Relaxed structures: K2AgMnBr6

In K2AgMnBr6, the spins of the Mn atoms were started parallel, alternating in sign from one plane of Mn to the next, or absent. Indices refer to the conventional cell of the ordered crystal (C2/m). The atoms, the lattice and the sizes of the moments relaxed in each state.

K2AgMnBr6 (C2/m), spins ferromagnetic, relaxed in PBEsol (VASP):
{"group": "C2/m", "cell": {"a": 12.622, "b": 7.325, "c": 7.475, "beta": 125.18}, "sites": [["Ag", "2a", 0, 0, 0], ["Br", "4i", 0.2432, 0.5, 0.8106], ["Br", "8j", 0.0365, 0.2581, 0.3002], ["K", "4i", 0.2481, 0, 0.7422], ["Mn", "2d", 0, 0.5, 0.5]]}

K2AgMnBr6 (C2/m), spins alternating (001) planes, relaxed in r2SCAN (VASP):
{"group": "C2/m", "cell": {"a": 12.591, "b": 7.36, "c": 7.723, "beta": 123.34}, "sites": [["Ag", "2a", 0, 0, 0], ["Br", "4i", 0.2468, 0, 0.1685], ["Br", "8j", 0.0439, 0.2613, 0.3166], ["K", "4i", 0.24, 0, 0.7386], ["Mn", "2d", 0, 0.5, 0.5]]}

K2AgMnBr6 (C2/m), spins alternating (001) planes, relaxed in PBEsol (VASP):
{"group": "C2/m", "cell": {"a": 12.424, "b": 7.245, "c": 13.336, "beta": 107.69}, "sites": [["Ag", "4i", 0.2499, 0.5, 0.7499], ["Br", "4i", 0.0892, 0, 0.3369], ["Br", "4i", 0.0892, 0.5, 0.8369], ["Br", "8j", 0.1347, 0.2611, 0.0925], ["Br", "8j", 0.1347, 0.2389, 0.5925], ["K", "4i", 0.1204, 0, 0.8798], ["K", "4i", 0.1204, 0.5, 0.3798], ["Mn", "2b", 0, 0.5, 0], ["Mn", "2c", 0, 0, 0.5]]}

K2AgMnBr6 (C2/m), spins alternating (010) planes, relaxed in r2SCAN (VASP):
{"group": "C2/m", "cell": {"a": 12.551, "b": 7.342, "c": 7.777, "beta": 122.96}, "sites": [["Ag", "2a", 0, 0, 0], ["Br", "4i", 0.245, 0, 0.1628], ["Br", "8j", 0.0462, 0.2623, 0.3218], ["K", "4i", 0.2384, 0, 0.7383], ["Mn", "2d", 0, 0.5, 0.5]]}

K2AgMnBr6 (C2/m), spins alternating (010) planes, relaxed in PBEsol (VASP):
{"group": "C2/m", "cell": {"a": 12.345, "b": 7.215, "c": 7.707, "beta": 122.84}, "sites": [["Ag", "2a", 0, 0, 0], ["Br", "4i", 0.2448, 0, 0.1649], ["Br", "8j", 0.0457, 0.262, 0.3228], ["K", "4i", 0.238, 0, 0.7399], ["Mn", "2d", 0, 0.5, 0.5]]}

K2AgMnBr6 (started in C2/m), spins alternating (110) planes, relaxed in r2SCAN (VASP):
{"group": "P-1", "cell": {"a": 7.286, "b": 7.69, "c": 12.753, "alpha": 73.61, "beta": 89.46, "gamma": 61.95}, "sites": [["Ag", "2i", 0.2502, 0.9999, 0.2499], ["Br", "2i", 0.0487, 0.8324, 0.3737], ["Br", "2i", 0.1263, 0.3184, 0.3584], ["Br", "2i", 0.1305, 0.685, 0.9042], ["Br", "2i", 0.3696, 0.3146, 0.5957], ["Br", "2i", 0.3734, 0.682, 0.1415], ["Br", "2i", 0.4518, 0.1678, 0.1265], ["K", "2i", 0.1279, 0.2616, 0.8702], ["K", "2i", 0.3721, 0.7383, 0.6298], ["Mn", "1e", 0.5, 0.5, 0], ["Mn", "1g", 0, 0.5, 0.5]]}

K2AgMnBr6 (started in C2/m), spins alternating (110) planes, relaxed in PBEsol (VASP):
{"group": "P-1", "cell": {"a": 7.184, "b": 7.581, "c": 12.553, "alpha": 73.65, "beta": 89.56, "gamma": 62.03}, "sites": [["Ag", "2i", 0.2497, 0.0002, 0.2498], ["Br", "2i", 0.0524, 0.8278, 0.374], ["Br", "2i", 0.1259, 0.3165, 0.3593], ["Br", "2i", 0.1319, 0.6866, 0.9031], ["Br", "2i", 0.368, 0.3141, 0.597], ["Br", "2i", 0.3746, 0.682, 0.1412], ["Br", "2i", 0.4474, 0.1716, 0.1253], ["K", "2i", 0.129, 0.2604, 0.8703], ["K", "2i", 0.3707, 0.7407, 0.6293], ["Mn", "1e", 0.5, 0.5, 0], ["Mn", "1g", 0, 0.5, 0.5]]}

K2AgMnBr6 (C2/m), no spin, relaxed in r2SCAN (VASP):
{"group": "C2/m", "cell": {"a": 12.621, "b": 7.295, "c": 7.556, "beta": 125.66}, "sites": [["Ag", "2a", 0, 0, 0], ["Br", "4i", 0.2346, 0.5, 0.8086], ["Br", "8j", 0.0409, 0.2623, 0.3133], ["K", "4i", 0.2498, 0, 0.746], ["Mn", "2d", 0, 0.5, 0.5]]}

K2AgMnBr6 (C2/m), no spin, relaxed in PBEsol (VASP):
{"group": "C2/m", "cell": {"a": 12.407, "b": 7.161, "c": 7.467, "beta": 125.54}, "sites": [["Ag", "2a", 0, 0, 0], ["Br", "4i", 0.2353, 0.5, 0.8082], ["Br", "8j", 0.0413, 0.2605, 0.3137], ["K", "4i", 0.25, 0.5, 0.252], ["Mn", "2d", 0, 0.5, 0.5]]}
